Relaxed structures: AlCu

Films of AlCu with (10-10) faces were cut to different thicknesses. Each has the bulk's composition, and bare surfaces. Indices refer to the conventional cell of the ordered crystal (R-3m). On the cubic axes of the simpler crystal in which Al and Cu aren't told apart, (10-10) is of the type {211}. The in-plane lattice was held at the bulk's, and all atoms relaxed.

The (10-10) surface of AlCu (R-3m), 6.3 Å film, relaxed in PBEsol (Quantum ESPRESSO):
16
Lattice="2.7428 0 0 0 12.1901 0 0 0 18.5561" pbc="T T F"
Al 1.371 2.283 6.755
Al 0 10.769 6.874
Cu 1.371 8.755 7.156
Cu 0 4.25 7.369
Al 1.371 6.261 7.911
Cu 1.371 0.204 8.178
Cu 0 8.039 9.07
Al 0 2.059 9.168
Al 1.371 10.131 9.388
Cu 1.371 4.151 9.486
Cu 0 11.986 10.378
Al 0 5.929 10.645
Cu 1.371 7.94 11.187
Cu 0 3.435 11.4
Al 1.371 1.421 11.682
Al 0 9.908 11.802

The (10-10) surface of AlCu (R-3m), 7.1 Å film, relaxed in PBEsol (Quantum ESPRESSO):
18
Lattice="2.7428 0 0 0 12.1901 0 0 0 19.3499" pbc="T T F"
Cu 1.371 9.037 6.58
Al 1.371 6.624 7.092
Al 0 10.949 7.213
Al 1.371 2.524 7.389
Cu 0 4.591 7.509
Cu 0 8.359 8.536
Cu 1.371 0.293 8.611
Al 0 6.113 9.571
Cu 1.371 4.063 9.675
Al 1.371 10.158 9.675
Al 0 2.014 9.779
Cu 1.371 7.834 10.739
Cu 0 11.958 10.814
Cu 0 3.536 11.841
Al 1.371 5.603 11.961
Al 0 9.368 12.137
Al 1.371 1.502 12.258
Cu 1.371 11.28 12.77
